Relaxed structures: Pt3Pd2Cu

Hydrostatic pressure was applied to Pt3Pd2Cu. The atoms and the lattice relaxed at each pressure.

Pt3Pd2Cu (P-3m1), relaxed in PBEsol (VASP):
{"group": "P-3m1", "cell": {"a": 2.725, "c": 13.341}, "sites": [["Cu", "1b", 0, 0, 0.5], ["Pd", "2d", "1/3", "2/3", 0.1708], ["Pt", "1a", 0, 0, 0], ["Pt", "2d", "1/3", "2/3", 0.6569]]}

Pt3Pd2Cu (P-3m1), relaxed in LDA (GPAW):
{"group": "P-3m1", "cell": {"a": 2.705, "c": 13.224}, "sites": [["Cu", "1b", 0, 0, 0.5], ["Pd", "2d", "1/3", "2/3", 0.171], ["Pt", "1a", 0, 0, 0], ["Pt", "2d", "1/3", "2/3", 0.6567]]}

Pt3Pd2Cu (P-3m1), relaxed in vdW-DF3-opt2 (Quantum ESPRESSO):
{"group": "P-3m1", "cell": {"a": 2.744, "c": 13.435}, "sites": [["Cu", "1b", 0, 0, 0.5], ["Pd", "2d", "1/3", "2/3", 0.1712], ["Pt", "1a", 0, 0, 0], ["Pt", "2d", "1/3", "2/3", 0.6562]]}

Pt3Pd2Cu (P-3m1), relaxed in revTPSS (VASP):
{"group": "P-3m1", "cell": {"a": 2.724, "c": 13.363}, "sites": [["Cu", "1b", 0, 0, 0.5], ["Pd", "2d", "1/3", "2/3", 0.1708], ["Pt", "1a", 0, 0, 0], ["Pt", "2d", "1/3", "2/3", 0.657]]}

Pt3Pd2Cu (P-3m1), at 3 GPa, relaxed in r2SCAN (VASP):
{"group": "P-3m1", "cell": {"a": 2.732, "c": 13.416}, "sites": [["Cu", "1b", 0, 0, 0.5], ["Pd", "2d", "1/3", "2/3", 0.1713], ["Pt", "1a", 0, 0, 0], ["Pt", "2d", "1/3", "2/3", 0.6558]]}

Pt3Pd2Cu (P-3m1), at 3 GPa, relaxed in PBEsol (VASP):
{"group": "P-3m1", "cell": {"a": 2.715, "c": 13.279}, "sites": [["Cu", "1b", 0, 0, 0.5], ["Pd", "2d", "1/3", "2/3", 0.1708], ["Pt", "1a", 0, 0, 0], ["Pt", "2d", "1/3", "2/3", 0.6569]]}

Pt3Pd2Cu (P-3m1), at 3 GPa, relaxed in LDA (GPAW):
{"group": "P-3m1", "cell": {"a": 2.695, "c": 13.169}, "sites": [["Cu", "1b", 0, 0, 0.5], ["Pd", "2d", "1/3", "2/3", 0.171], ["Pt", "1a", 0, 0, 0], ["Pt", "2d", "1/3", "2/3", 0.6567]]}

Pt3Pd2Cu (P-3m1), at 3 GPa, relaxed in vdW-DF3-opt2 (Quantum ESPRESSO):
{"group": "P-3m1", "cell": {"a": 2.734, "c": 13.366}, "sites": [["Cu", "1b", 0, 0, 0.5], ["Pd", "2d", "1/3", "2/3", 0.1712], ["Pt", "1a", 0, 0, 0], ["Pt", "2d", "1/3", "2/3", 0.6562]]}

Pt3Pd2Cu (P-3m1), at 6 GPa, relaxed in r2SCAN (VASP):
{"group": "P-3m1", "cell": {"a": 2.722, "c": 13.349}, "sites": [["Cu", "1b", 0, 0, 0.5], ["Pd", "2d", "1/3", "2/3", 0.1713], ["Pt", "1a", 0, 0, 0], ["Pt", "2d", "1/3", "2/3", 0.6558]]}

Pt3Pd2Cu (P-3m1), at 6 GPa, relaxed in PBEsol (VASP):
{"group": "P-3m1", "cell": {"a": 2.705, "c": 13.221}, "sites": [["Cu", "1b", 0, 0, 0.5], ["Pd", "2d", "1/3", "2/3", 0.1709], ["Pt", "1a", 0, 0, 0], ["Pt", "2d", "1/3", "2/3", 0.6569]]}

Pt3Pd2Cu (P-3m1), at 6 GPa, relaxed in LDA (GPAW):
{"group": "P-3m1", "cell": {"a": 2.686, "c": 13.116}, "sites": [["Cu", "1b", 0, 0, 0.5], ["Pd", "2d", "1/3", "2/3", 0.171], ["Pt", "1a", 0, 0, 0], ["Pt", "2d", "1/3", "2/3", 0.6567]]}

Pt3Pd2Cu (P-3m1), at 6 GPa, relaxed in vdW-DF3-opt2 (Quantum ESPRESSO):
{"group": "P-3m1", "cell": {"a": 2.724, "c": 13.302}, "sites": [["Cu", "1b", 0, 0, 0.5], ["Pd", "2d", "1/3", "2/3", 0.1713], ["Pt", "1a", 0, 0, 0], ["Pt", "2d", "1/3", "2/3", 0.6562]]}

Pt3Pd2Cu (P-3m1), at 9 GPa, relaxed in r2SCAN (VASP):
{"group": "P-3m1", "cell": {"a": 2.713, "c": 13.288}, "sites": [["Cu", "1b", 0, 0, 0.5], ["Pd", "2d", "1/3", "2/3", 0.1714], ["Pt", "1a", 0, 0, 0], ["Pt", "2d", "1/3", "2/3", 0.6558]]}

Pt3Pd2Cu (P-3m1), at 9 GPa, relaxed in PBEsol (VASP):
{"group": "P-3m1", "cell": {"a": 2.696, "c": 13.167}, "sites": [["Cu", "1b", 0, 0, 0.5], ["Pd", "2d", "1/3", "2/3", 0.1709], ["Pt", "1a", 0, 0, 0], ["Pt", "2d", "1/3", "2/3", 0.6568]]}

Pt3Pd2Cu (P-3m1), at 9 GPa, relaxed in LDA (GPAW):
{"group": "P-3m1", "cell": {"a": 2.678, "c": 13.066}, "sites": [["Cu", "1b", 0, 0, 0.5], ["Pd", "2d", "1/3", "2/3", 0.1711], ["Pt", "1a", 0, 0, 0], ["Pt", "2d", "1/3", "2/3", 0.6566]]}

Pt3Pd2Cu (P-3m1), at 9 GPa, relaxed in vdW-DF3-opt2 (Quantum ESPRESSO):
{"group": "P-3m1", "cell": {"a": 2.714, "c": 13.244}, "sites": [["Cu", "1b", 0, 0, 0.5], ["Pd", "2d", "1/3", "2/3", 0.1713], ["Pt", "1a", 0, 0, 0], ["Pt", "2d", "1/3", "2/3", 0.6561]]}

Pt3Pd2Cu (P-3m1), at 9 GPa, relaxed in revTPSS (VASP):
{"group": "P-3m1", "cell": {"a": 2.696, "c": 13.192}, "sites": [["Cu", "1b", 0, 0, 0.5], ["Pd", "2d", "1/3", "2/3", 0.1709], ["Pt", "1a", 0, 0, 0], ["Pt", "2d", "1/3", "2/3", 0.6569]]}
